Relaxed structures: Mo2Ru2CN3

Hydrostatic pressure was applied to Mo2Ru2CN3. The atoms and the lattice relaxed at each pressure.

Mo2Ru2CN3 (P3m1), unstable to distortion according to a learned potential, relaxed in r2SCAN (VASP):
{"group": "P3m1", "cell": {"a": 2.905, "c": 11.398}, "sites": [["C", "1a", 0, 0, 0.8693], ["Mo", "1b", "1/3", "2/3", 0.005], ["Mo", "1b", "1/3", "2/3", 0.5038], ["N", "1a", 0, 0, 0.6063], ["N", "1c", "2/3", "1/3", 0.1115], ["N", "1c", "2/3", "1/3", 0.368], ["Ru", "1b", "1/3", "2/3", 0.2694], ["Ru", "1b", "1/3", "2/3", 0.7667]]}

Mo2Ru2CN3 (P3m1), at 4 GPa, relaxed in r2SCAN (VASP):
{"group": "P3m1", "cell": {"a": 2.889, "c": 11.328}, "sites": [["C", "1a", 0, 0, 0.8693], ["Mo", "1b", "1/3", "2/3", 0.0048], ["Mo", "1b", "1/3", "2/3", 0.5037], ["N", "1a", 0, 0, 0.6077], ["N", "1c", "2/3", "1/3", 0.1127], ["N", "1c", "2/3", "1/3", 0.3685], ["Ru", "1b", "1/3", "2/3", 0.2679], ["Ru", "1b", "1/3", "2/3", 0.7654]]}

Mo2Ru2CN3 (P3m1), at 4 GPa, relaxed in PBE (VASP):
{"group": "P3m1", "cell": {"a": 2.893, "c": 11.368}, "sites": [["C", "1a", 0, 0, 0.8697], ["Mo", "1b", "1/3", "2/3", 0.0044], ["Mo", "1b", "1/3", "2/3", 0.5038], ["N", "1a", 0, 0, 0.6082], ["N", "1c", "2/3", "1/3", 0.1124], ["N", "1c", "2/3", "1/3", 0.3694], ["Ru", "1b", "1/3", "2/3", 0.2673], ["Ru", "1b", "1/3", "2/3", 0.7649]]}

Mo2Ru2CN3 (P3m1), at 8 GPa, relaxed in r2SCAN (VASP):
{"group": "P3m1", "cell": {"a": 2.874, "c": 11.27}, "sites": [["C", "1a", 0, 0, 0.8693], ["Mo", "1b", "1/3", "2/3", 0.0046], ["Mo", "1b", "1/3", "2/3", 0.5035], ["N", "1a", 0, 0, 0.6088], ["N", "1c", "2/3", "1/3", 0.1137], ["N", "1c", "2/3", "1/3", 0.3691], ["Ru", "1b", "1/3", "2/3", 0.2666], ["Ru", "1b", "1/3", "2/3", 0.7643]]}

Mo2Ru2CN3 (P3m1), at 8 GPa, relaxed in PBE (VASP):
{"group": "P3m1", "cell": {"a": 2.877, "c": 11.301}, "sites": [["C", "1a", 0, 0, 0.8697], ["Mo", "1b", "1/3", "2/3", 0.0041], ["Mo", "1b", "1/3", "2/3", 0.5034], ["N", "1a", 0, 0, 0.6095], ["N", "1c", "2/3", "1/3", 0.1137], ["N", "1c", "2/3", "1/3", 0.3705], ["Ru", "1b", "1/3", "2/3", 0.2654], ["Ru", "1b", "1/3", "2/3", 0.7636]]}

Mo2Ru2CN3 (P3m1), at 12 GPa, relaxed in r2SCAN (VASP):
{"group": "P3m1", "cell": {"a": 2.861, "c": 11.214}, "sites": [["C", "1a", 0, 0, 0.8694], ["Mo", "1b", "1/3", "2/3", 0.0043], ["Mo", "1b", "1/3", "2/3", 0.5034], ["N", "1a", 0, 0, 0.6099], ["N", "1c", "2/3", "1/3", 0.1147], ["N", "1c", "2/3", "1/3", 0.3699], ["Ru", "1b", "1/3", "2/3", 0.2652], ["Ru", "1b", "1/3", "2/3", 0.7633]]}

Mo2Ru2CN3 (P3m1), at 12 GPa, relaxed in PBE (VASP):
{"group": "P3m1", "cell": {"a": 2.861, "c": 11.246}, "sites": [["C", "1a", 0, 0, 0.8698], ["Mo", "1b", "1/3", "2/3", 0.0038], ["Mo", "1b", "1/3", "2/3", 0.503], ["N", "1a", 0, 0, 0.6107], ["N", "1c", "2/3", "1/3", 0.1148], ["N", "1c", "2/3", "1/3", 0.372], ["Ru", "1b", "1/3", "2/3", 0.2635], ["Ru", "1b", "1/3", "2/3", 0.7624]]}
